Relaxed structures: C6H2Ga2Cl2O4

A uniaxial stress strained C6H2Ga2Cl2O4 along [100]. Positive strain is tensile. The atoms and the rest of the lattice relaxed, so that the only stress is the imposed one.

C6H2Ga2Cl2O4 (P-1), relaxed in HSE06+D3 (VASP):
{"group": "P-1", "cell": {"a": 4.819, "b": 6.12, "c": 7.644, "alpha": 72.43, "beta": 84.53, "gamma": 89.39}, "sites": [["C", "2i", 0.1172, 0.7141, 0.8938], ["C", "2i", 0.1368, 0.2987, 0.9952], ["C", "2i", 0.2508, 0.5116, 0.8839], ["Cl", "2i", 0.1231, 0.7991, 0.3926], ["Ga", "2i", 0.3384, 0.7742, 0.144], ["H", "2i", 0.1858, 0.8748, 0.793], ["O", "2i", 0.2968, 0.1181, 0.9914], ["O", "2i", 0.4915, 0.5133, 0.786]]}

C6H2Ga2Cl2O4 (P-1), -0.8% uniaxial strain along [100], relaxed in HSE06+D3 (VASP):
{"group": "P-1", "cell": {"a": 4.718, "b": 6.126, "c": 7.725, "alpha": 107.95, "beta": 95.36, "gamma": 90.17}, "sites": [["C", "2i", 0.1206, 0.714, 0.1098], ["C", "2i", 0.1337, 0.2981, 0.0046], ["C", "2i", 0.2523, 0.5115, 0.1182], ["Cl", "2i", 0.1221, 0.8016, 0.6066], ["Ga", "2i", 0.3356, 0.7746, 0.853], ["H", "2i", 0.1936, 0.875, 0.2101], ["O", "2i", 0.2934, 0.1172, 0.0079], ["O", "2i", 0.4957, 0.5126, 0.2174]]}

C6H2Ga2Cl2O4 (P-1), -0.8% uniaxial strain along [100], relaxed in rVV10 (our DFT code):
{"group": "P-1", "cell": {"a": 4.815, "b": 6.274, "c": 7.397, "alpha": 109.73, "beta": 98.54, "gamma": 90.06}, "sites": [["C", "2i", 0.1288, 0.7193, 0.1067], ["C", "2i", 0.1403, 0.3051, 0.0119], ["C", "2i", 0.2635, 0.5245, 0.1271], ["Cl", "2i", 0.0909, 0.794, 0.5865], ["Ga", "2i", 0.3233, 0.7521, 0.8434], ["H", "2i", 0.2031, 0.8854, 0.2117], ["O", "2i", 0.2969, 0.1284, 0.0184], ["O", "2i", 0.4855, 0.4603, 0.7646]]}

C6H2Ga2Cl2O4 (P-1), -0.8% uniaxial strain along [100], relaxed in r2SCAN+D3(BJ) (our DFT code):
{"group": "P-1", "cell": {"a": 4.69, "b": 6.139, "c": 7.511, "alpha": 108.26, "beta": 95.67, "gamma": 90.7}, "sites": [["C", "2i", 0.1255, 0.7164, 0.1111], ["C", "2i", 0.1353, 0.299, 0.0057], ["C", "2i", 0.2571, 0.5146, 0.1225], ["Cl", "2i", 0.1157, 0.799, 0.5987], ["Ga", "2i", 0.3288, 0.7694, 0.853], ["H", "2i", 0.1988, 0.8787, 0.2148], ["O", "2i", 0.2935, 0.1191, 0.0096], ["O", "2i", 0.497, 0.481, 0.7756]]}

C6H2Ga2Cl2O4 (P-1), +0.8% uniaxial strain along [100], relaxed in HSE06+D3 (VASP):
{"group": "P-1", "cell": {"a": 4.795, "b": 6.122, "c": 7.653, "alpha": 72.32, "beta": 84.46, "gamma": 89.59}, "sites": [["C", "2i", 0.1184, 0.7142, 0.8931], ["C", "2i", 0.1362, 0.2987, 0.9951], ["C", "2i", 0.2517, 0.5119, 0.8832], ["Cl", "2i", 0.1219, 0.7997, 0.3931], ["Ga", "2i", 0.3371, 0.7738, 0.1446], ["H", "2i", 0.1884, 0.8751, 0.7924], ["O", "2i", 0.2961, 0.1182, 0.9914], ["O", "2i", 0.4933, 0.5137, 0.7849]]}

C6H2Ga2Cl2O4 (P-1), +0.8% uniaxial strain along [100], relaxed in rVV10 (our DFT code):
{"group": "P-1", "cell": {"a": 4.893, "b": 6.279, "c": 7.338, "alpha": 70.23, "beta": 80.84, "gamma": 89.37}, "sites": [["C", "2i", 0.127, 0.7196, 0.8966], ["C", "2i", 0.1427, 0.3058, 0.9874], ["C", "2i", 0.2635, 0.5251, 0.8742], ["Cl", "2i", 0.0898, 0.7922, 0.4142], ["Ga", "2i", 0.3241, 0.7512, 0.1545], ["H", "2i", 0.1986, 0.8857, 0.7905], ["O", "2i", 0.2999, 0.1297, 0.9803], ["O", "2i", 0.4866, 0.4588, 0.2333]]}

C6H2Ga2Cl2O4 (P-1), +0.8% uniaxial strain along [100], relaxed in r2SCAN+D3(BJ) (our DFT code):
{"group": "P-1", "cell": {"a": 4.766, "b": 6.139, "c": 7.451, "alpha": 108.07, "beta": 95.82, "gamma": 90.05}, "sites": [["C", "2i", 0.123, 0.7165, 0.1082], ["C", "2i", 0.1378, 0.2995, 0.0059], ["C", "2i", 0.2561, 0.5148, 0.1211], ["Cl", "2i", 0.1165, 0.7972, 0.5991], ["Ga", "2i", 0.3308, 0.7692, 0.8555], ["H", "2i", 0.1928, 0.8785, 0.2125], ["O", "2i", 0.2962, 0.1199, 0.0101], ["O", "2i", 0.5, 0.4803, 0.7781]]}

C6H2Ga2Cl2O4 (P-1), +1.6% uniaxial strain along [100], relaxed in HSE06+D3 (VASP):
{"group": "P-1", "cell": {"a": 4.833, "b": 6.12, "c": 7.623, "alpha": 72.41, "beta": 84.35, "gamma": 89.28}, "sites": [["C", "2i", 0.1173, 0.7144, 0.8944], ["C", "2i", 0.1373, 0.2988, 0.995], ["C", "2i", 0.2513, 0.512, 0.8839], ["Cl", "2i", 0.1219, 0.7985, 0.393], ["Ga", "2i", 0.3378, 0.7736, 0.1436], ["H", "2i", 0.1859, 0.8752, 0.7935], ["O", "2i", 0.2974, 0.1185, 0.9912], ["O", "2i", 0.4921, 0.5141, 0.7861]]}

C6H2Ga2Cl2O4 (P-1), +1.6% uniaxial strain along [100], relaxed in rVV10 (our DFT code):
{"group": "P-1", "cell": {"a": 4.932, "b": 6.278, "c": 7.315, "alpha": 70.21, "beta": 80.57, "gamma": 89.01}, "sites": [["C", "2i", 0.126, 0.7197, 0.8979], ["C", "2i", 0.1436, 0.3059, 0.9872], ["C", "2i", 0.2632, 0.5251, 0.875], ["Cl", "2i", 0.0896, 0.7913, 0.4146], ["Ga", "2i", 0.3246, 0.7515, 0.1534], ["H", "2i", 0.1963, 0.8858, 0.7913], ["O", "2i", 0.3011, 0.1299, 0.98], ["O", "2i", 0.4875, 0.4585, 0.2319]]}

C6H2Ga2Cl2O4 (P-1), +1.6% uniaxial strain along [100], relaxed in r2SCAN+D3(BJ) (our DFT code):
{"group": "P-1", "cell": {"a": 4.804, "b": 6.138, "c": 7.423, "alpha": 72.03, "beta": 84.1, "gamma": 89.73}, "sites": [["C", "2i", 0.1217, 0.7166, 0.8932], ["C", "2i", 0.1389, 0.2997, 0.9941], ["C", "2i", 0.2555, 0.5147, 0.8797], ["Cl", "2i", 0.117, 0.7962, 0.4007], ["Ga", "2i", 0.3318, 0.7692, 0.1433], ["H", "2i", 0.1897, 0.8783, 0.7885], ["O", "2i", 0.2975, 0.1203, 0.9898], ["O", "2i", 0.4985, 0.5198, 0.7794]]}

C6H2Ga2Cl2O4 (P-1), +1.6% uniaxial strain along [100], other dimensions held, relaxed in HSE06+D3 (VASP):
{"group": "P-1", "cell": {"a": 4.839, "b": 6.127, "c": 7.677, "alpha": 71.95, "beta": 83.8, "gamma": 89.84}, "sites": [["C", "2i", 0.1197, 0.7161, 0.8951], ["C", "2i", 0.1374, 0.2994, 0.9947], ["C", "2i", 0.2534, 0.5148, 0.8841], ["Cl", "2i", 0.124, 0.7971, 0.3916], ["Ga", "2i", 0.3376, 0.7689, 0.1434], ["H", "2i", 0.1907, 0.8783, 0.7946], ["O", "2i", 0.2971, 0.1202, 0.991], ["O", "2i", 0.4959, 0.5196, 0.7866]]}

C6H2Ga2Cl2O4 (P-1), +1.6% uniaxial strain along [100], other dimensions held, relaxed in rVV10 (our DFT code):
{"group": "P-1", "cell": {"a": 4.94, "b": 6.282, "c": 7.361, "alpha": 70.16, "beta": 80.88, "gamma": 89.68}, "sites": [["C", "2i", 0.1257, 0.7208, 0.8997], ["C", "2i", 0.1435, 0.3073, 0.9859], ["C", "2i", 0.2623, 0.5281, 0.875], ["Cl", "2i", 0.1008, 0.7927, 0.412], ["Ga", "2i", 0.3277, 0.7451, 0.1546], ["H", "2i", 0.1962, 0.8882, 0.7951], ["O", "2i", 0.3005, 0.1329, 0.9787], ["O", "2i", 0.4887, 0.4528, 0.2312]]}

C6H2Ga2Cl2O4 (P-1), +1.6% uniaxial strain along [100], other dimensions held, relaxed in r2SCAN+D3(BJ) (our DFT code):
{"group": "P-1", "cell": {"a": 4.811, "b": 6.14, "c": 7.476, "alpha": 108.18, "beta": 95.87, "gamma": 90.3}, "sites": [["C", "2i", 0.1223, 0.7177, 0.1059], ["C", "2i", 0.1388, 0.3, 0.006], ["C", "2i", 0.2556, 0.5167, 0.1198], ["Cl", "2i", 0.1242, 0.796, 0.6013], ["Ga", "2i", 0.3336, 0.7654, 0.8569], ["H", "2i", 0.1914, 0.8804, 0.2099], ["O", "2i", 0.297, 0.1216, 0.0101], ["O", "2i", 0.4988, 0.5238, 0.2194]]}
